Relaxed structures: ZnTe

In ZnTe, one Te atom in 16 was replaced by I or Bi. All runs used one cell of 32 atoms, in which the atoms and the lattice relaxed.

I substituting for Te in ZnTe (F-43m), 1 in 16, relaxed in PBE (VASP):
{"group": "I-43m", "cell": {"a": 12.453}, "sites": [["I", "2a", 0, 0, 0], ["Te", "6b", 0, 0, 0.5], ["Te", "24g", 0.0017, 0.251, 0.749], ["Zn", "8c", 0.1354, 0.1354, 0.1354], ["Zn", "24g", 0.1238, 0.3756, 0.3756]]}

Bi substituting for Te in ZnTe (F-43m), 1 in 16, relaxed in PBE (VASP):
{"group": "I-43m", "cell": {"a": 12.379}, "sites": [["Bi", "2a", 0, 0, 0], ["Te", "6b", 0, 0, 0.5], ["Te", "24g", 0, 0.2507, 0.2507], ["Zn", "8c", 0.1252, 0.1252, 0.1252], ["Zn", "24g", 0.1247, 0.1247, 0.6252]]}
